Relaxed structures: GaAl2N3

One point defect at a time was put into GaAl2N3: N vacancy (next to 4 Al); N-on-Al antisite (site 2 of 2); Al-on-Ga antisite. The perfect cell has 24 atoms. Its lattice was held, and the atoms relaxed.

GaAl2N3 (Cmc21), relaxed in PBE (VASP):
{"group": "Cmc2_1", "cell": {"a": 3.157, "b": 16.409, "c": 5.098}, "sites": [["Al", "4a", 0, 0.1091, 0.4998], ["Al", "4a", 0, 0.4455, 0.4994], ["Ga", "4a", 0, 0.2212, 0.0016], ["N", "4a", 0, 0.1074, 0.8759], ["N", "4a", 0, 0.2189, 0.3863], ["N", "4a", 0, 0.4445, 0.877]]}

A neutral N vacancy (next to 4 Al) in GaAl2N3 (Cmc21), 24-atom cell, spin-polarized, relaxed in PBE (VASP):
23
Lattice="-3.1572 0 5.0976 -3.1572 0 -5.0976 -1.5786 -8.2043 0" pbc="T T T"
N -3.162 -1.753 -3.171
N -4.742 -4.628 -3.126
Al -4.754 -6.447 -2.577
Ga -3.16 -3.635 -2.53
Al -4.728 -0.86 -2.526
N -4.75 -6.44 -0.653
N -6.317 -3.59 -0.567
N -3.155 -3.585 -0.573
N -4.736 -0.924 -0.606
N -1.579 -0.898 -0.615
Al -6.315 -7.319 -0.03
Al -3.161 -7.283 -0.024
Ga -4.73 -4.575 0.013
Ga -1.585 -4.58 0.013
Al -6.32 -1.788 0.013
Al -3.151 -1.785 0.014
N -6.313 -7.302 1.897
N -3.147 -1.75 1.93
N -4.729 -4.619 1.971
Al -4.721 -6.435 2.517
Al -4.735 -0.885 2.548
Ga -3.153 -3.633 2.571
N -4.727 -6.444 4.444

A neutral N-on-Al antisite (site 2 of 2) in GaAl2N3 (Cmc21), 24-atom cell, spin-polarized, relaxed in PBE (VASP):
24
Lattice="-3.1572 0 5.0976 -3.1572 0 -5.0976 -1.5786 -8.2043 0" pbc="T T T"
N -3.14 -1.865 -3.171
N -4.752 -4.619 -3.108
Al -4.738 -6.433 -2.592
Al -4.715 -0.887 -2.616
Ga -3.211 -3.653 -2.435
N -4.738 -6.444 -0.668
N -4.749 -0.897 -0.686
N -1.578 -0.935 -0.685
N -6.27 -3.597 -0.496
N -3.225 -3.595 -0.481
Al -6.318 -7.308 -0.071
Al -3.154 -7.326 -0.097
Al -6.304 -1.768 0.013
Al -3.178 -1.764 -0.009
Ga -4.745 -4.675 0.134
Ga -1.59 -4.48 0.058
N -2.9 -7.42 1.719
N -6.488 -7.368 1.777
N -3.163 -1.79 1.909
N -4.75 -4.785 2.232
Al -4.745 -0.886 2.493
Ga -3.119 -3.618 2.65
N -4.715 -6.106 2.778
N -4.745 -6.231 4.207

A neutral Al-on-Ga antisite in GaAl2N3 (Cmc21), 24-atom cell, relaxed in PBE (VASP):
24
Lattice="-3.1572 0 5.0976 -3.1572 0 -5.0976 -1.5786 -8.2043 0" pbc="T T T"
N -4.736 -4.61 -3.183
N -3.157 -1.766 -3.177
Al -4.735 -6.406 -2.561
Al -4.736 -0.895 -2.551
Ga -3.161 -3.636 -2.54
N -4.736 -6.438 -0.642
N -6.35 -3.617 -0.568
N -3.122 -3.616 -0.567
N -4.738 -0.914 -0.623
N -1.576 -0.905 -0.624
Al -6.316 -7.304 -0.004
Al -3.155 -7.3 -0.003
Ga -4.736 -4.574 0.009
Al -1.579 -4.571 0.002
Al -6.318 -1.802 -0.001
Al -3.154 -1.799 -0.002
N -6.311 -7.293 1.925
N -3.161 -7.293 1.927
N -3.157 -1.766 1.919
N -4.736 -4.614 1.969
Al -4.735 -0.895 2.547
Al -4.736 -6.41 2.56
Ga -3.154 -3.636 2.557
N -4.735 -6.391 4.488
